Relaxed structures: Mg3MnO4

One point defect at a time was put into Mg3MnO4: Mg vacancy (site 2 of 2); Mn vacancy. The perfect cell has 32 atoms. Its lattice was held, and the atoms relaxed.

A neutral Mg vacancy (site 2 of 2) in Mg3MnO4 (Cmmm), 32-atom cell, spin-polarized, relaxed in r2SCAN:
31
Lattice="0 0 -6.0127 -6.0507 0 0 0 8.541 0" pbc="T T T"
Mg -6.005 0.062 -5.978
Mn -3.069 0.108 -5.95
Mn -6.006 4.16 -5.953
Mg -3.068 4.206 -5.981
Mg -1.512 2.134 -4.572
O -1.378 0.004 -4.53
O -1.646 4.263 -4.53
Mg -4.538 6.404 -4.502
Mg -1.512 6.404 -4.542
O -4.587 4.397 -4.38
O -4.489 8.412 -4.381
Mn -3.03 0.037 -3.025
Mg -6.003 0.161 -3.046
O -2.952 1.977 -2.959
O -0.074 2.29 -2.958
Mg -3.073 4.105 -3.047
Mn -6.045 4.231 -3.025
O -0.01 6.239 -3
O -3.015 6.57 -3
O -1.487 4.296 -1.658
O -1.54 8.512 -1.659
O -4.646 0.007 -1.492
Mg -4.538 2.133 -1.453
Mg -1.512 2.133 -1.519
O -4.429 4.261 -1.492
Mg -4.538 6.405 -1.476
Mg -1.513 6.405 -1.507
O -0.089 2.092 -0.108
O -2.935 2.175 -0.108
O -3.021 6.36 -0.008
O -0.004 6.448 -0.007

A neutral Mg vacancy (site 2 of 2) in Mg3MnO4 (Cmmm), 32-atom cell, spin-polarized, relaxed in PBEsol:
31
Lattice="0 0 -6.003 -6.0509 0 0 0 8.5395 0" pbc="T T T"
Mg -6.008 0.066 -5.975
Mg -3.062 4.201 -5.98
Mn -3.073 0.108 -5.928
Mn -5.995 4.152 -5.922
Mg -1.514 2.133 -4.556
O -1.366 0.004 -4.529
O -1.658 4.263 -4.529
Mg -4.538 6.403 -4.498
Mg -1.512 6.403 -4.532
O -4.603 4.385 -4.38
O -4.47 8.421 -4.382
Mn -3.03 0.039 -3.026
Mg -6.001 0.157 -3.041
O -2.956 1.974 -2.958
O -0.07 2.291 -2.957
Mg -3.075 4.112 -3.041
Mn -6.045 4.23 -3.027
O -0.008 6.239 -2.998
O -3.018 6.567 -2.998
O -1.484 4.293 -1.652
O -1.547 8.513 -1.652
O -4.646 0.008 -1.483
Mg -4.538 2.133 -1.46
Mg -1.513 2.134 -1.517
O -4.433 4.259 -1.481
Mg -4.539 6.404 -1.477
Mg -1.512 6.403 -1.503
O -0.084 2.115 -0.101
O -2.941 2.15 -0.101
O -3.023 6.376 -0.007
O -0.002 6.434 -0.006

A neutral Mg vacancy (site 2 of 2) in Mg3MnO4 (Cmmm), 32-atom cell, spin-polarized, relaxed in r2SCAN+rVV10:
31
Lattice="0 0 -5.9978 -6.037 0 0 0 8.5208 0" pbc="T T T"
Mg -5.991 0.062 -5.963
Mg -3.062 4.196 -5.964
Mn -3.061 0.106 -5.937
Mn -5.994 4.151 -5.939
Mg -1.509 2.129 -4.558
O -1.377 0.002 -4.517
O -1.641 4.255 -4.517
Mg -4.527 6.389 -4.493
Mg -1.509 6.389 -4.529
O -4.574 4.383 -4.373
O -4.481 8.395 -4.373
Mn -3.025 0.037 -3.019
Mg -5.991 0.157 -3.038
O -2.947 1.976 -2.953
O -0.071 2.282 -2.953
Mg -3.065 4.102 -3.038
Mn -6.03 4.22 -3.019
O -0.009 6.228 -2.993
O -3.009 6.549 -2.994
O -1.535 8.493 -1.651
O -1.484 4.285 -1.65
O -4.634 0.005 -1.489
Mg -4.528 2.129 -1.452
Mg -1.509 2.129 -1.514
O -4.421 4.252 -1.489
Mg -4.527 6.389 -1.474
Mg -1.509 6.389 -1.502
O -0.087 2.087 -0.105
O -2.931 2.17 -0.105
O -3.014 6.346 -0.008
O -0.003 6.433 -0.007

A neutral Mn vacancy in Mg3MnO4 (Cmmm), 32-atom cell, spin-polarized, relaxed in r2SCAN:
{"group": "Pmmm", "cell": {"a": 6.013, "b": 6.051, "c": 8.541}, "sites": [["Mg", "8A", 0.2427, 0.2607, 0.2447], ["Mg", "1a", 0, 0, 0], ["Mg", "1b", 0.5, 0, 0], ["Mg", "1g", 0, 0.5, 0.5], ["Mg", "1h", 0.5, 0.5, 0.5], ["Mn", "1c", 0, 0, 0.5], ["Mn", "1d", 0.5, 0, 0.5], ["Mn", "1f", 0.5, 0.5, 0], ["O", "2q", 0, 0, 0.2382], ["O", "2r", 0, 0.5, 0.2677], ["O", "2s", 0.5, 0, 0.2714], ["O", "2t", 0.5, 0.5, 0.2555], ["O", "4y", 0.2769, 0.247, 0], ["O", "4z", 0.2554, 0.2516, 0.5]]}

A neutral Mn vacancy in Mg3MnO4 (Cmmm), 32-atom cell, spin-polarized, relaxed in PBEsol:
{"group": "Pmmm", "cell": {"a": 6.003, "b": 6.051, "c": 8.54}, "sites": [["Mg", "8A", 0.2429, 0.2603, 0.2444], ["Mg", "1a", 0, 0, 0], ["Mg", "1b", 0.5, 0, 0], ["Mg", "1g", 0, 0.5, 0.5], ["Mg", "1h", 0.5, 0.5, 0.5], ["Mn", "1c", 0, 0, 0.5], ["Mn", "1d", 0.5, 0, 0.5], ["Mn", "1f", 0.5, 0.5, 0], ["O", "2q", 0, 0, 0.24], ["O", "2r", 0, 0.5, 0.2676], ["O", "2s", 0.5, 0, 0.2728], ["O", "2t", 0.5, 0.5, 0.2569], ["O", "4y", 0.2761, 0.2467, 0], ["O", "4z", 0.2529, 0.2488, 0.5]]}

A neutral Mn vacancy in Mg3MnO4 (Cmmm), 32-atom cell, spin-polarized, relaxed in r2SCAN+rVV10:
{"group": "Pmmm", "cell": {"a": 5.998, "b": 6.037, "c": 8.521}, "sites": [["Mg", "8A", 0.2427, 0.2606, 0.2447], ["Mg", "1a", 0, 0, 0], ["Mg", "1b", 0.5, 0, 0], ["Mg", "1g", 0, 0.5, 0.5], ["Mg", "1h", 0.5, 0.5, 0.5], ["Mn", "1c", 0, 0, 0.5], ["Mn", "1d", 0.5, 0, 0.5], ["Mn", "1f", 0.5, 0.5, 0], ["O", "2q", 0, 0, 0.2385], ["O", "2r", 0, 0.5, 0.2674], ["O", "2s", 0.5, 0, 0.2711], ["O", "2t", 0.5, 0.5, 0.2555], ["O", "4y", 0.2764, 0.2471, 0], ["O", "4z", 0.2555, 0.2517, 0.5]]}
